Relaxed structures: Pb2SnS2Te

In Pb2SnS2Te, every Sn atom was replaced by Zn or Hg. Each began in the structure of Pb2SnS2Te, and the atoms and the lattice relaxed within its symmetry.

Pb2SnS2Te (I4mm), unstable to distortion according to a learned potential, relaxed in PBE (Quantum ESPRESSO):
{"group": "I4mm", "cell": {"a": 4.273, "c": 20.187}, "sites": [["Pb", "2a", 0, 0, 0.032], ["Pb", "2a", 0, 0, 0.3234], ["S", "2a", 0, 0, 0.1744], ["S", "2a", 0, 0, 0.8087], ["Sn", "2a", 0, 0, 0.6799], ["Te", "2a", 0, 0, 0.4816]]}

Pb2ZnS2Te (I4mm), unstable to distortion according to a learned potential, relaxed in PBE (Quantum ESPRESSO):
{"group": "I4mm", "cell": {"a": 4.075, "c": 20.991}, "sites": [["Pb", "2a", 0, 0, 0.0363], ["Pb", "2a", 0, 0, 0.3178], ["S", "2a", 0, 0, 0.1748], ["S", "2a", 0, 0, 0.8028], ["Te", "2a", 0, 0, 0.4744], ["Zn", "2a", 0, 0, 0.6938]]}

Pb2HgS2Te (I4mm), unstable to distortion according to a learned potential, relaxed in PBE (Quantum ESPRESSO):
{"group": "I4mm", "cell": {"a": 4.188, "c": 20.363}, "sites": [["Hg", "2a", 0, 0, 0.6869], ["Pb", "2a", 0, 0, 0.0319], ["Pb", "2a", 0, 0, 0.3194], ["S", "2a", 0, 0, 0.1688], ["S", "2a", 0, 0, 0.815], ["Te", "2a", 0, 0, 0.4781]]}

Pb2ZnS2Te (I4mm), held on the lattice of Pb2SnS2Te, relaxed in PBE (Quantum ESPRESSO):
{"group": "I4mm", "cell": {"a": 4.277, "c": 20.145}, "sites": [["Pb", "2a", 0, 0, 0.0327], ["Pb", "2a", 0, 0, 0.3166], ["S", "2a", 0, 0, 0.1722], ["S", "2a", 0, 0, 0.8043], ["Te", "2a", 0, 0, 0.4829], ["Zn", "2a", 0, 0, 0.6913]]}
